Monoclinic La4O4SeS from first principles

La4O4SeS was modelled from La2O2S (P-3m1) by replacing 50% of the S by Se in an ordered pattern.

PBEsol: plane-wave DFT (VASP), gave the structure
PET-OMAD-S: machine-learned potential, relaxed for itself
PBE: plane-wave DFT (Quantum ESPRESSO), relaxed for itself

Computing times, on virtual CPUs of a shared server
Method | k-points | One run
PBEsol (VASP) | 6×6×6 | not given
PBE (Quantum ESPRESSO) | 6×6×6 | 4.1 min on 8 CPUs
PET-OMAD-S | n/a | under 1 s on 1 CPU
One run is the wall time to compute the 10-atom cell from scratch, at fixed geometry with those k-points, plus any analysis of its bands, orbitals and charges, which differs between methods.

The formation energy's elemental references include the S8 molecule. The thermal expansion is from quasi-harmonic theory to first order, for the perfect crystal. Against 85 measured crystals, PBEsol's mean coefficient was typically 8% off in insulators and 12% in metals, mostly too low, and one time in ten a quarter off or more. The phonons were computed in supercells, with k-meshes of their own. The learned potential's expansion is only a rough guide: typically 10% off PBEsol's, and at times a third or more.

The crystal is monoclinic, C2/m (No. 12), with a = 15.616 Å, b = 4.032 Å, c = 6.984 Å, β = 116.6°. Its sites are O 4i (0.6868, 0, 0.020), 4i (0.1868, 0, 0.520); Se 2a (0, 0, 0); S 2d (0, 1/2, 1/2); La 4i (0.6421, 0, 0.311), 4i (0.1417, 0, 0.806).

At 0 K, PBEsol finds no imaginary vibration at the zone centre. Its PBEsol energy of mixing from La2O2S and La2O2Se in the P-3m1 structure is +5 meV/atom.

Band gap (eV): PBEsol gives 2.63, PBE gives 2.74
Formation energy (eV/atom): PBEsol gives −3.207, PBE gives −3.129
Volume per atom (Å³): PBEsol gives 19.66, PET-OMAD-S gives 19.95, PBE gives 20.49
Mean linear thermal expansion coefficient at 300 K (10⁻⁶/K): PBEsol gives 9.39, PET-OMAD-S gives 10.12

In PBEsol the gap is indirect; the valence edge is mainly Se p and S p; the conduction edge is mainly La d.